Relaxed structures: VTaC2

Films of VTaC2 with (110) faces were cut to different thicknesses. Each has the bulk's composition, and bare surfaces. Indices refer to the conventional cell of the ordered crystal (P4/mmm). On the cubic axes of the simpler crystal in which V and Ta aren't told apart, (110) is of the type {100}. The in-plane lattice was held at the bulk's, and all atoms relaxed.

The (110) surface of VTaC2 (P4/mmm), 4.4 Å film, relaxed in PBE:
8
Lattice="4.3331 0 0 0 4.3528 0 0 0 15.1755" pbc="T T F"
C 0 0 6.496
C 2.167 2.176 6.489
Ta 0 2.176 6.567
V 2.167 0 6.658
V 2.167 2.176 8.517
Ta 0 0 8.608
C 2.167 0 8.687
C 0 2.176 8.68

The (110) surface of VTaC2 (P4/mmm), 4.4 Å film, relaxed in r2SCAN:
8
Lattice="4.3214 0 0 0 4.3399 0 0 0 15.1755" pbc="T T F"
C 0 0 6.51
C 2.161 2.17 6.496
Ta 0 2.17 6.57
V 2.161 0 6.664
V 2.161 2.17 8.512
Ta 0 0 8.606
C 2.161 0 8.68
C 0 2.17 8.666

The (110) surface of VTaC2 (P4/mmm), 6.5 Å film, relaxed in PBE:
12
Lattice="4.3331 0 0 0 4.3528 0 0 0 17.351" pbc="T T F"
C 0 0 6.429
C 2.167 2.176 6.468
Ta 0 2.176 6.614
V 2.167 0 6.697
Ta 0 0 8.675
C 2.167 0 8.675
C 0 2.176 8.675
V 2.167 2.176 8.675
V 2.167 0 10.654
Ta 0 2.176 10.737
C 0 0 10.922
C 2.167 2.176 10.883

The (110) surface of VTaC2 (P4/mmm), 6.5 Å film, relaxed in r2SCAN:
12
Lattice="4.3214 0 0 0 4.3399 0 0 0 17.351" pbc="T T F"
C 0 0 6.44
C 2.161 2.17 6.478
Ta 0 2.17 6.623
V 2.161 0 6.705
Ta 0 0 8.675
C 2.161 0 8.675
C 0 2.17 8.675
V 2.161 2.17 8.675
V 2.161 0 10.646
Ta 0 2.17 10.728
C 0 0 10.911
C 2.161 2.17 10.873

The (110) surface of VTaC2 (P4/mmm), 8.7 Å film, relaxed in PBE:
16
Lattice="4.3331 0 0 0 4.3528 0 0 0 19.5264" pbc="T T F"
C 0 0 6.45
C 2.167 2.176 6.5
Ta 0 2.176 6.6
V 2.167 0 6.704
C 2.167 0 8.644
C 0 2.176 8.638
Ta 0 0 8.731
V 2.167 2.176 8.748
V 2.167 0 10.778
Ta 0 2.176 10.796
C 0 0 10.889
C 2.167 2.176 10.882
V 2.167 2.176 12.822
Ta 0 0 12.926
C 2.167 0 13.026
C 0 2.176 13.076

The (110) surface of VTaC2 (P4/mmm), 8.7 Å film, relaxed in r2SCAN:
16
Lattice="4.3214 0 0 0 4.3399 0 0 0 19.5264" pbc="T T F"
C 0 0 6.466
C 2.161 2.17 6.517
Ta 0 2.17 6.612
V 2.161 0 6.716
C 2.161 0 8.643
C 0 2.17 8.638
Ta 0 0 8.738
V 2.161 2.17 8.752
V 2.161 0 10.775
Ta 0 2.17 10.789
C 0 0 10.888
C 2.161 2.17 10.884
V 2.161 2.17 12.811
Ta 0 0 12.915
C 2.161 0 13.009
C 0 2.17 13.061

The (110) surface of VTaC2 (P4/mmm), 10.9 Å film, relaxed in PBE:
20
Lattice="4.3331 0 0 0 4.3528 0 0 0 21.7019" pbc="T T F"
C 0 0 6.464
C 2.167 2.176 6.458
Ta 0 2.176 6.593
V 2.167 0 6.698
Ta 0 0 8.7
C 2.167 0 8.674
C 0 2.176 8.652
V 2.167 2.176 8.734
C 0 0 10.851
V 2.167 0 10.851
Ta 0 2.176 10.851
C 2.167 2.176 10.851
Ta 0 0 13.002
C 2.167 0 13.028
V 2.167 2.176 12.968
C 0 2.176 13.05
V 2.167 0 15.004
Ta 0 2.176 15.109
C 0 0 15.238
C 2.167 2.176 15.244

The (110) surface of VTaC2 (P4/mmm), 10.9 Å film, relaxed in r2SCAN:
20
Lattice="4.3214 0 0 0 4.3399 0 0 0 21.7019" pbc="T T F"
C 0 0 6.485
C 2.161 2.17 6.475
Ta 0 2.17 6.607
V 2.161 0 6.711
Ta 0 0 8.709
C 2.161 0 8.677
C 0 2.17 8.657
V 2.161 2.17 8.744
C 0 0 10.851
V 2.161 0 10.851
Ta 0 2.17 10.851
C 2.161 2.17 10.851
Ta 0 0 12.993
C 2.161 0 13.025
C 0 2.17 13.045
V 2.161 2.17 12.958
V 2.161 0 14.991
Ta 0 2.17 15.095
C 0 0 15.217
C 2.161 2.17 15.227
